Relaxed structures: Zn2Al3

The outermost plane of Al on both faces of a (010) film of Zn2Al3 was replaced by Ga, In or Sn. The film has 10 atoms in its cell. They relaxed, at the in-plane lattice that an earlier step gave it.

A (010) film of Zn2Al3, about 14 Å thick ({110} on the underlying cubic axes), relaxed in PBEsol (GPAW):
10
Lattice="3.9223 0.0033 0 -0.0029 2.7828 0 0 0 25.7198" pbc="T T F"
Al 0 0 6.594
Zn 1.96 1.393 7.874
Al 0 0 9.343
Zn 1.96 1.393 10.713
Al 0 0 12.131
Al 1.96 1.393 13.589
Zn 0 0 15.007
Al 1.96 1.393 16.377
Zn 0 0 17.846
Al 1.96 1.393 19.126

A (010) film of Zn2Al3, about 14 Å thick ({110} on the underlying cubic axes), with Ga for the outermost Al, relaxed in PBEsol (GPAW):
10
Lattice="3.9223 0.0033 0 -0.0029 2.7828 0 0 0 25.5221" pbc="T T F"
Ga 0 0 6.375
Zn 1.96 1.393 7.792
Al 0 0 9.208
Zn 1.96 1.393 10.627
Al 0 0 12.027
Al 1.96 1.393 13.495
Zn 0 0 14.895
Al 1.96 1.393 16.314
Zn 0 0 17.73
Ga 1.96 1.393 19.148

A (010) film of Zn2Al3, about 14 Å thick ({110} on the underlying cubic axes), with In for the outermost Al, relaxed in PBEsol (GPAW):
10
Lattice="3.9223 0.0033 0 -0.0029 2.7828 0 0 0 25.5221" pbc="T T F"
In 0 0 6.05
Zn 1.96 1.393 7.875
Al 0 0 9.185
Zn 1.96 1.393 10.612
Al 0 0 12.019
Al 1.96 1.393 13.503
Zn 0 0 14.911
Al 1.96 1.393 16.337
Zn 0 0 17.647
In 1.96 1.393 19.472

A (010) film of Zn2Al3, about 14 Å thick ({110} on the underlying cubic axes), with Sn for the outermost Al, relaxed in PBEsol (GPAW):
10
Lattice="3.9223 0.0033 0 -0.0029 2.7828 0 0 0 25.5221" pbc="T T F"
Sn 0 0 6.173
Zn 1.96 1.393 7.896
Al 0 0 9.212
Zn 1.96 1.393 10.609
Al 0 0 12.016
Al 1.96 1.393 13.506
Zn 0 0 14.914
Al 1.96 1.393 16.31
Zn 0 0 17.626
Sn 1.96 1.393 19.349
